Relaxed structures: SnSi7

In SnSi7, one Si atom in 28 (site 1 of 7) was replaced by Mg, Ga or As. All runs used one cell of 32 atoms, in which the atoms and the lattice relaxed.

Mg substituting for Si (site 1 of 7) in SnSi7 (P3m1), 1 in 28, relaxed in PBEsol:
{"group": "P3m1", "cell": {"a": 7.835, "c": 13.186}, "sites": [["Mg", "1a", 0, 0, 0.0335], ["Si", "1a", 0, 0, 0.2243], ["Si", "1a", 0, 0, 0.7341], ["Si", "1c", "2/3", "1/3", 0.2682], ["Si", "1c", "2/3", "1/3", 0.4469], ["Si", "1c", "2/3", "1/3", 0.7932], ["Si", "1c", "2/3", "1/3", 0.974], ["Si", "3d", 0.0015, 0.5007, 0.0324], ["Si", "3d", 0.003, 0.5015, 0.2137], ["Si", "3d", 0.1664, 0.3328, 0.2755], ["Si", "3d", 0.1686, 0.3373, 0.4534], ["Si", "3d", 0.1691, 0.3381, 0.7885], ["Si", "3d", 0.1778, 0.3556, 0.9657], ["Si", "3d", 0.5016, 0.0033, 0.7316], ["Sn", "1a", 0, 0, 0.5355], ["Sn", "3d", 0.5022, 0.0044, 0.536]]}

Ga substituting for Si (site 1 of 7) in SnSi7 (P3m1), 1 in 28, relaxed in PBEsol:
{"group": "P3m1", "cell": {"a": 7.814, "c": 13.082}, "sites": [["Ga", "1a", 0, 0, 0.0322], ["Si", "1a", 0, 0, 0.2149], ["Si", "1a", 0, 0, 0.7344], ["Si", "1c", "2/3", "1/3", 0.2689], ["Si", "1c", "2/3", "1/3", 0.4485], ["Si", "1c", "2/3", "1/3", 0.7927], ["Si", "1c", "2/3", "1/3", 0.9746], ["Si", "3d", 0.0015, 0.5007, 0.2117], ["Si", "3d", 0.0038, 0.5019, 0.0297], ["Si", "3d", 0.1663, 0.3326, 0.2722], ["Si", "3d", 0.1669, 0.3338, 0.9725], ["Si", "3d", 0.1674, 0.3347, 0.7917], ["Si", "3d", 0.1675, 0.3351, 0.4512], ["Si", "3d", 0.5003, 0.0005, 0.7338], ["Sn", "1a", 0, 0, 0.5361], ["Sn", "3d", 0.501, 0.0019, 0.5364]]}

As substituting for Si (site 1 of 7) in SnSi7 (P3m1), 1 in 28, relaxed in PBEsol:
{"group": "P3m1", "cell": {"a": 7.859, "c": 12.945}, "sites": [["As", "1a", 0, 0, 0.0286], ["Si", "1a", 0, 0, 0.216], ["Si", "1a", 0, 0, 0.7359], ["Si", "1c", "2/3", "1/3", 0.272], ["Si", "1c", "2/3", "1/3", 0.4531], ["Si", "1c", "2/3", "1/3", 0.7895], ["Si", "1c", "2/3", "1/3", 0.9723], ["Si", "3d", 0.0001, 0.5, 0.7336], ["Si", "3d", 0.1659, 0.3319, 0.4521], ["Si", "3d", 0.1671, 0.3341, 0.2705], ["Si", "3d", 0.1673, 0.3347, 0.7903], ["Si", "3d", 0.173, 0.3459, 0.9724], ["Si", "3d", 0.5004, 0.0008, 0.2143], ["Si", "3d", 0.5013, 0.0025, 0.0322], ["Sn", "1a", 0, 0, 0.5355], ["Sn", "3d", 0.0007, 0.5004, 0.5335]]}
